Relaxed structures: SrCaAgSb

In SrCaAgSb, every Sb atom was replaced by P or As. Each began in the structure of SrCaAgSb, and the atoms and the lattice relaxed within its symmetry.

SrCaAgSb (F-43m), relaxed in HSE06 (VASP):
{"group": "F-43m", "cell": {"a": 7.779}, "sites": [["Ag", "4c", 0.25, 0.25, 0.25], ["Ca", "4b", 0, 0, 0.5], ["Sb", "4d", 0.25, 0.25, 0.75], ["Sr", "4a", 0, 0, 0]]}

SrCaAgSb (F-43m), relaxed in AM05 (VASP):
{"group": "F-43m", "cell": {"a": 7.663}, "sites": [["Ag", "4c", 0.25, 0.25, 0.25], ["Ca", "4b", 0, 0, 0.5], ["Sb", "4d", 0.25, 0.25, 0.75], ["Sr", "4a", 0, 0, 0]]}

SrCaAgP (F-43m), relaxed in HSE06 (VASP):
{"group": "F-43m", "cell": {"a": 7.396}, "sites": [["Ag", "4c", 0.25, 0.25, 0.25], ["Ca", "4b", 0, 0, 0.5], ["P", "4d", 0.25, 0.25, 0.75], ["Sr", "4a", 0, 0, 0]]}

SrCaAgP (F-43m), relaxed in AM05 (VASP):
{"group": "F-43m", "cell": {"a": 7.293}, "sites": [["Ag", "4c", 0.25, 0.25, 0.25], ["Ca", "4b", 0, 0, 0.5], ["P", "4d", 0.25, 0.25, 0.75], ["Sr", "4a", 0, 0, 0]]}

SrCaAgAs (F-43m), relaxed in HSE06 (VASP):
{"group": "F-43m", "cell": {"a": 7.508}, "sites": [["Ag", "4c", 0.25, 0.25, 0.25], ["As", "4d", 0.25, 0.25, 0.75], ["Ca", "4b", 0, 0, 0.5], ["Sr", "4a", 0, 0, 0]]}

SrCaAgAs (F-43m), relaxed in AM05 (VASP):
{"group": "F-43m", "cell": {"a": 7.404}, "sites": [["Ag", "4c", 0.25, 0.25, 0.25], ["As", "4d", 0.25, 0.25, 0.75], ["Ca", "4b", 0, 0, 0.5], ["Sr", "4a", 0, 0, 0]]}

SrCaAgAs (F-43m), held on the lattice of SrCaAgSb, relaxed in HSE06 (VASP):
{"group": "F-43m", "cell": {"a": 7.779}, "sites": [["Ag", "4c", 0.25, 0.25, 0.25], ["As", "4d", 0.25, 0.25, 0.75], ["Ca", "4b", 0, 0, 0.5], ["Sr", "4a", 0, 0, 0]]}

SrCaAgAs (F-43m), held on the lattice of SrCaAgSb, relaxed in PBEsol (Quantum ESPRESSO):
{"group": "F-43m", "cell": {"a": 7.63}, "sites": [["Ag", "4c", 0.25, 0.25, 0.25], ["As", "4d", 0.25, 0.25, 0.75], ["Ca", "4b", 0, 0, 0.5], ["Sr", "4a", 0, 0, 0]]}

SrCaAgAs (F-43m), held on the lattice of SrCaAgSb, relaxed in r2SCAN (VASP):
{"group": "F-43m", "cell": {"a": 7.747}, "sites": [["Ag", "4c", 0.25, 0.25, 0.25], ["As", "4d", 0.25, 0.25, 0.75], ["Ca", "4b", 0, 0, 0.5], ["Sr", "4a", 0, 0, 0]]}

SrCaAgAs (F-43m), held on the lattice of SrCaAgSb, relaxed in AM05 (VASP):
{"group": "F-43m", "cell": {"a": 7.663}, "sites": [["Ag", "4c", 0.25, 0.25, 0.25], ["As", "4d", 0.25, 0.25, 0.75], ["Ca", "4b", 0, 0, 0.5], ["Sr", "4a", 0, 0, 0]]}
